Computed properties of CuAlF2Cl2 (P4mm)

The starting structure is that of PbFCl (P4/nmm), with Pb replaced by equal parts of Cu and Al in one ordered arrangement.

GPAW relaxed the cell in PBE+D3(BJ), with GPAW's PBE PAW data sets, plane waves to 600 eV, Gaussian smearing of 0.1 eV, D3(BJ) dispersion. That geometry also served for the hybrid HSE06 (VASP) and r2SCAN (Quantum ESPRESSO).

Computing times, on virtual CPUs of a shared server
Method | k-points | One run
PBE+D3(BJ) (GPAW) | 10×10×4 | 2.2 min on 2 CPUs
r2SCAN (Quantum ESPRESSO) | 10×10×4 | not given
HSE06 (VASP) | 5×5×2 | not given
One run is the wall time to compute the 6-atom cell from scratch, at fixed geometry with those k-points, plus any analysis of its bands, orbitals and charges, which differs between methods.

A machine-learned potential finds that this structure, once disturbed, distorts and gains at least 255 meV per atom.

The crystal is tetragonal (P4mm). Its primitive cell in POSCAR format:
CuAlF2Cl2
1.0
3.5661 0 0
0 3.5661 0
0 0 8.025
F Al Cl Cu
2 1 2 1
Direct
0.5 0 0.9254
0 0.5 0.9254
0 0 0.9494
0.5 0.5 0.618
0 0 0.2287
0.5 0.5 0.3531

Al has 1 Cl at 2.24 and 4 F at 1.79 Å; Cu has 5 Cl at 2.13 to 2.71 Å.

Property | Method and value
Band gap (eV) | PBE+D3(BJ) gives 0.85, HSE06 gives 2.38, r2SCAN gives 1.37
Formation energy (eV/atom) | PBE+D3(BJ) gives −1.754
Volume per atom (Å³) | PBE+D3(BJ) gives 17.01
Harmonic-mean electron mass (m_e) | PBE+D3(BJ) gives 0.337

In PBE+D3(BJ) the gap is nearly direct; the valence edge is mainly Cu d and Cl p. Local-orbital LDA in the program CP2K disagrees on the volume per atom, giving 15.56 Å³.